Computed properties of Ta3Nb4C2N5 (P3m1)

The starting structure is that of NbN (P-6m2), with 2/7 of the N replaced by C and 3/7 of the Nb replaced by Ta in one ordered arrangement.

Our DFT code relaxed the cell in r2SCAN, with our DFT code's soft PAW datasets, plane waves to 500 eV, Gaussian smearing of 0.1 eV. A copy was also relaxed with PBEsol (our DFT code), the machine-learned potential PET-OMat-S and the hybrid HSE06 (our DFT code).

Computing times, on virtual CPUs of a shared Intel Xeon server
Method | k-points | One run
r2SCAN (our DFT code) | 12×12×2 | 93 s on 2 CPUs
PBEsol (our DFT code) | 12×12×2 | 2.1 min on 1 CPU
mBEEF (VASP) | 12×12×2 | not given
r2SCAN+SOC (our DFT code) | 12×12×2 | 2.1 min on 6 CPUs
HSE06 (our DFT code) | 11×11×2 | 2.2 min on 12 CPUs
PET-OMat-S | n/a | under 1 s on 1 CPU
One run is the wall time to compute the 14-atom cell from scratch, at fixed geometry with those k-points, plus any analysis of its bands, orbitals and charges, which differs between methods.

The formation energy's elemental references include diamond-cubic C. HSE06 tends to make a metal's bands too wide and its moments too large, so a GGA is often nearer to measurement. The density of states is a broadened average over interpolated bands, and can be 20% or more from the value at the Fermi level itself.

Formation energy (eV/atom): r2SCAN gives −1.059, PBEsol gives −1.048, PET-OMat-S gives −0.941, HSE06 gives −1.012
Bulk modulus (GPa): PBEsol gives 330, PET-OMat-S gives 309
Density of states within 0.4 eV of E_F (states/eV per atom): r2SCAN gives 0.36, PBEsol gives 0.37, HSE06 gives 0.29
Shear modulus (GPa): PBEsol gives 212, PET-OMat-S gives 194

At 0 K, PBEsol finds no imaginary vibration at the zone centre.

Trigonal, P3m1 (No. 156), with a = 2.975 Å, c = 20.093 Å
C 1b (1/3, 2/3, 0.2860), 1b (1/3, 2/3, 0.7149)
N 1b (1/3, 2/3, 0), 1b (1/3, 2/3, 0.1411), 1b (1/3, 2/3, 0.4300), 1b (1/3, 2/3, 0.5693), 1b (1/3, 2/3, 0.8583)
Nb 1c (2/3, 1/3, 0.0715), 1c (2/3, 1/3, 0.2149), 1c (2/3, 1/3, 0.6438), 1c (2/3, 1/3, 0.9288)
Ta 1c (2/3, 1/3, 0.3561), 1c (2/3, 1/3, 0.5002), 1c (2/3, 1/3, 0.7851)